Relaxed structures: In2BiBr

Biaxial strain was applied to In2BiBr in the (001) plane. Positive strain is tensile. Indices refer to the conventional cell of the ordered crystal (Imm2). The atoms and the rest of the lattice relaxed, so that the only stress is the imposed one.

In2BiBr (Imm2), +0.75% biaxial strain in the (001) plane, relaxed in PBEsol:
{"group": "Imm2", "cell": {"a": 4.06, "b": 4.51, "c": 13.242}, "sites": [["Bi", "2a", 0, 0, 0.9027], ["Br", "2a", 0, 0, 0.624], ["In", "2a", 0, 0, 0.1269], ["In", "2a", 0, 0, 0.3464]]}

In2BiBr (Imm2), +1.5% biaxial strain in the (001) plane, relaxed in PBEsol:
{"group": "Imm2", "cell": {"a": 4.09, "b": 4.544, "c": 13.138}, "sites": [["Bi", "2a", 0, 0, 0.9013], ["Br", "2a", 0, 0, 0.6234], ["In", "2a", 0, 0, 0.1269], ["In", "2a", 0, 0, 0.3484]]}

In2BiBr (Imm2), +2.25% biaxial strain in the (001) plane, relaxed in PBEsol:
{"group": "Imm2", "cell": {"a": 4.12, "b": 4.577, "c": 13.026}, "sites": [["Bi", "2b", 0, 0.5, 0.8997], ["Br", "2b", 0, 0.5, 0.6226], ["In", "2b", 0, 0.5, 0.127], ["In", "2b", 0, 0.5, 0.3507]]}

In2BiBr (Imm2), +2.25% biaxial strain in the (001) plane, other dimensions held, relaxed in PBEsol:
{"group": "Imm2", "cell": {"a": 4.12, "b": 4.577, "c": 13.328}, "sites": [["Bi", "2a", 0, 0, 0.9021], ["Br", "2a", 0, 0, 0.6247], ["In", "2a", 0, 0, 0.1264], ["In", "2a", 0, 0, 0.3468]]}
